Relaxed structures: CoSn2

Films of CoSn2 with (101) faces were cut to different thicknesses. Each has the bulk's composition, and bare surfaces. The in-plane lattice was held at the bulk's, and all atoms relaxed.

The (101) surface of CoSn2 (I4/mcm), 4.1 Å film, spin-polarized, relaxed in PBEsol (VASP):
6
Lattice="5.1958 0 0 -1.4034 5.0027 0 0 0 15.7313" pbc="T T F"
Sn 3.234 3.116 6.476
Co 0.574 3.395 6.981
Sn 0.904 0.812 7.083
Sn 1.903 4.938 8.648
Co 2.233 2.355 8.751
Sn -0.428 2.634 9.256

The (101) surface of CoSn2 (I4/mcm), 6.1 Å film, relaxed in PBEsol (VASP):
9
Lattice="5.1958 0 0 -1.4034 5.0027 0 0 0 17.7783" pbc="T T F"
Sn 3.205 2.975 6.533
Sn 0.807 0.78 7.051
Co 0.555 3.367 7.072
Sn 3.379 0.016 8.439
Co 2.072 2.299 8.889
Sn -0.48 2.941 9.34
Sn 0.951 0.671 10.727
Co 3.51 1.127 10.706
Sn 2.417 3.573 11.246

The (101) surface of CoSn2 (I4/mcm), 8.2 Å film, relaxed in PBEsol (VASP):
12
Lattice="5.1958 0 0 -1.4034 5.0027 0 0 0 19.8254" pbc="T T F"
Sn 3.216 3.074 6.516
Sn 0.884 0.874 6.997
Co 0.613 3.436 7.044
Sn 3.424 0.076 8.48
Co 2.098 2.362 8.98
Sn -0.503 3.006 9.266
Sn 0.92 0.616 10.559
Co 3.515 1.26 10.845
Sn 2.19 3.546 11.345
Co 5.001 0.186 12.781
Sn -0.466 2.748 12.828
Sn 2.397 0.548 13.309

The (101) surface of CoSn2 (I4/mcm), 10.2 Å film, relaxed in PBEsol (VASP):
15
Lattice="5.1958 0 0 -1.4034 5.0027 0 0 0 21.8724" pbc="T T F"
Sn 3.197 3.023 6.495
Sn 0.864 0.811 6.995
Co 0.598 3.376 7.023
Sn 3.406 0.04 8.468
Co 2.083 2.304 8.971
Sn -0.538 2.946 9.233
Sn 0.895 0.572 10.584
Co 3.478 1.239 10.936
Sn 2.13 3.575 11.288
Sn -0.393 2.836 12.64
Co 4.88 0.184 12.902
Sn 2.343 0.846 13.404
Co -0.286 4.046 14.849
Sn 2.369 3.609 14.878
Sn 0.076 1.451 15.378
